Relaxed structures: Ba2F2ClI

A uniaxial stress strained Ba2F2ClI along [110]. Positive strain is tensile. Indices refer to the conventional cell of the ordered crystal (P4mm). The atoms and the rest of the lattice relaxed, so that the only stress is the imposed one.

Ba2F2ClI (P4mm), -1% uniaxial strain along [110], relaxed in PBEsol:
{"group": "Cmm2", "cell": {"a": 6.168, "b": 6.234, "c": 8.139}, "sites": [["Ba", "2a", 0, 0, 0.8027], ["Ba", "2b", 0, 0.5, 0.1587], ["Cl", "2b", 0, 0.5, 0.6898], ["F", "4c", 0.25, 0.25, 0.9914], ["I", "2a", 0, 0, 0.366]]}

Ba2F2ClI (P4mm), -0.5% uniaxial strain along [110], relaxed in PBEsol:
{"group": "Cmm2", "cell": {"a": 6.199, "b": 6.233, "c": 8.112}, "sites": [["Ba", "2a", 0, 0, 0.8028], ["Ba", "2b", 0, 0.5, 0.1586], ["Cl", "2b", 0, 0.5, 0.69], ["F", "4c", 0.25, 0.25, 0.9915], ["I", "2a", 0, 0, 0.3655]]}

Ba2F2ClI (P4mm), +0.5% uniaxial strain along [110], relaxed in PBEsol:
{"group": "Cmm2", "cell": {"a": 6.229, "b": 6.262, "c": 8.061}, "sites": [["Ba", "2a", 0, 0, 0.1968], ["Ba", "2b", 0, 0.5, 0.8417], ["Cl", "2b", 0, 0.5, 0.3094], ["F", "4c", 0.25, 0.25, 0.0083], ["I", "2a", 0, 0, 0.6356]]}

Ba2F2ClI (P4mm), +1% uniaxial strain along [110], relaxed in PBEsol:
{"group": "Cmm2", "cell": {"a": 6.227, "b": 6.293, "c": 8.034}, "sites": [["Ba", "2a", 0, 0, 0.1966], ["Ba", "2b", 0, 0.5, 0.8419], ["Cl", "2b", 0, 0.5, 0.3091], ["F", "4c", 0.25, 0.25, 0.0082], ["I", "2a", 0, 0, 0.636]]}

Ba2F2ClI (P4mm), +1% uniaxial strain along [110], other dimensions held, relaxed in PBEsol:
{"group": "Cmm2", "cell": {"a": 6.231, "b": 6.293, "c": 8.087}, "sites": [["Ba", "2a", 0, 0, 0.1965], ["Ba", "2b", 0, 0.5, 0.8431], ["Cl", "2b", 0, 0.5, 0.3073], ["F", "4c", 0.25, 0.25, 0.0084], ["I", "2a", 0, 0, 0.6362]]}
